Computed properties of YRu2Zn2C (P4/mmm)

The starting structure is a calculated one from the Alexandria database (agm004748777).

Method
The geometry is from r2SCAN (our DFT code, 500 eV cutoff) under symmetry constraints. Values from PBEsol (our DFT code), the machine-learned potential MACE-MPA-0 and the hybrid HSE06 (our DFT code) follow a separate relaxation.

Computing times, on virtual CPUs of a shared AMD EPYC server
Method | k-points | One run
r2SCAN (our DFT code) | 9×9×7 | 41 s on 1 CPU
r2SCAN (VASP) | 9×9×7 | not given
PBEsol (our DFT code) | 9×9×7 | 25 s on 1 CPU
LAK (VASP) | 9×9×7 | not given
MVS (VASP) | 9×9×7 | not given
HSE06 (our DFT code) | 9×9×7 | 92 s on 6 CPUs
HSE12s (our DFT code) | 9×9×7 | 66 s on 6 CPUs
MACE-MPA-0 | n/a | under 1 s on 1 CPU
PBEsol+DMFT (w2dynamics) | 8×8×6 | not given
One run is the wall time to compute the 6-atom cell from scratch, at fixed geometry with those k-points, plus any analysis of its bands, orbitals and charges, which differs between methods. DMFT's k-points and times are for primitive cells, which can have fewer atoms, and one run covers its bands and all the iterations of its loop.

The formation energy's elemental references include diamond-cubic C. HSE06 tends to make a metal's bands too wide and its moments too large, so a GGA is often nearer to measurement. The density of states is a broadened average over interpolated bands, and can be 20% or more from the value at the Fermi level itself.

Structure
The crystal is tetragonal (P4/mmm). Its primitive cell in JSON:
{"lattice_angstrom": [[4.0673, 0.0, 0.0], [0.0, 4.0673, 0.0], [0.0, 0.0, 5.4269]], "species": ["C", "Zn", "Zn", "Y", "Ru", "Ru"], "fractional": [[0.0, 0.0, 0.5], [0.5, 0.5, 0.2175], [0.5, 0.5, 0.7825], [0.0, 0.0, 0.0], [0.0, 0.5, 0.5], [0.5, 0.0, 0.5]]}

Stability
At 0 K, PBEsol finds no imaginary vibration at the zone centre.

Properties
Method | Formation energy (eV/atom) | Bulk modulus (GPa) | Density of states within 0.4 eV of E_F (states/eV per atom) | Shear modulus (GPa)
r2SCAN | −0.348 | n/a | 0.45 | n/a
PBEsol | −0.291 | 176 | 0.48 | 91
MACE-MPA-0 | −0.294 | 163 | n/a | 69
HSE06 | −0.354 | 170 | 0.33 | 94